Relaxed structures: CsAgO

One point defect at a time was put into CsAgO: O vacancy; Cs-on-Ag antisite; H interstitial. The perfect cell has 36 atoms. Its lattice was held, and the atoms relaxed.

A neutral O vacancy in CsAgO (I4/mmm), 36-atom cell, relaxed in PBE:
{"group": "Imm2", "cell": {"a": 10.417, "b": 18.893, "c": 10.417}, "sites": [["Ag", "4c", 0.1255, 0, 0.3687], ["Ag", "4c", 0.144, 0, 0.6448], ["Ag", "8e", 0.1411, 0.3342, 0.6398], ["Ag", "8e", 0.1413, 0.3338, 0.3587], ["Cs", "2b", 0, 0.5, 0.1958], ["Cs", "2b", 0, 0.5, 0.8123], ["Cs", "4c", 0.1971, 0, 0.994], ["Cs", "4d", 0, 0.1672, 0.804], ["Cs", "4d", 0, 0.1728, 0.1887], ["Cs", "8e", 0.1947, 0.3358, 0.9975], ["O", "2a", 0, 0, 0.7836], ["O", "4c", 0.2138, 0.5, 0.0053], ["O", "4d", 0, 0.3318, 0.2189], ["O", "4d", 0, 0.3331, 0.7797], ["O", "8e", 0.218, 0.1645, 0.9993]]}

A neutral Cs-on-Ag antisite in CsAgO (I4/mmm), 36-atom cell, relaxed in PBE:
{"group": "Fmm2", "cell": {"a": 14.733, "b": 18.893, "c": 14.733}, "sites": [["Ag", "4a", 0, 0, 0.9542], ["Ag", "8c", 0, 0.1636, 0.437], ["Ag", "8c", 0, 0.1734, 0.7202], ["Ag", "8d", 0.1537, 0, 0.0891], ["Ag", "16e", 0.1396, 0.1682, 0.5789], ["Cs", "4a", 0, 0, 0.2723], ["Cs", "8d", 0.1366, 0, 0.7379], ["Cs", "8d", 0.1721, 0, 0.4391], ["Cs", "16e", 0.1518, 0.1676, 0.9261], ["Cs", "16e", 0.1624, 0.1648, 0.2326], ["O", "8d", 0.1384, 0, 0.949], ["O", "8d", 0.1766, 0, 0.2239], ["O", "16e", 0.1399, 0.1718, 0.7195], ["O", "16e", 0.1403, 0.1645, 0.4382]]}

A neutral H interstitial in CsAgO (I4/mmm), 36-atom cell, relaxed in PBE:
37
Lattice="0 -10.4175 0 -10.4175 0 0 5.2087 5.2087 -9.4464" pbc="T T T"
Cs -3.249 -5.172 -8.173
Ag 3.764 -1.442 -7.857
O 2.31 0.036 -7.869
Ag 3.764 1.515 -7.857
Cs 3.182 -5.172 -7.838
O -5.188 -2.914 -7.835
Cs 0.008 -1.978 -7.846
Ag -3.715 -1.449 -7.821
O -2.267 0.036 -7.826
Ag -3.715 1.522 -7.821
Cs 0.008 2.051 -7.846
O -5.188 2.987 -7.835
H -3.374 -5.172 -5.441
Cs -5.391 -7.348 -4.666
Ag -1.45 -6.691 -4.667
Ag 1.492 -6.648 -4.687
O -7.471 -5.172 -4.681
Ag -1.45 -3.654 -4.667
Ag 1.492 -3.697 -4.687
Cs -5.391 -2.997 -4.666
O 0.043 -2.214 -4.696
Cs -2.03 0.036 -4.704
Cs 2.005 0.036 -4.722
O 0.043 2.286 -4.696
O -3.057 -5.172 -4.52
Ag -6.687 -8.907 -1.581
Ag -3.738 -8.909 -1.552
Cs -0.036 -8.352 -1.57
Cs -0.036 -1.993 -1.57
Ag -6.687 -1.437 -1.581
Ag -3.738 -1.435 -1.552
O -8.151 0.036 -1.607
O -5.216 -7.452 -1.549
Cs -7.242 -5.172 -1.522
Cs -3.255 -5.172 -1.452
O -5.216 -2.893 -1.549
O -2.277 0.036 -1.548
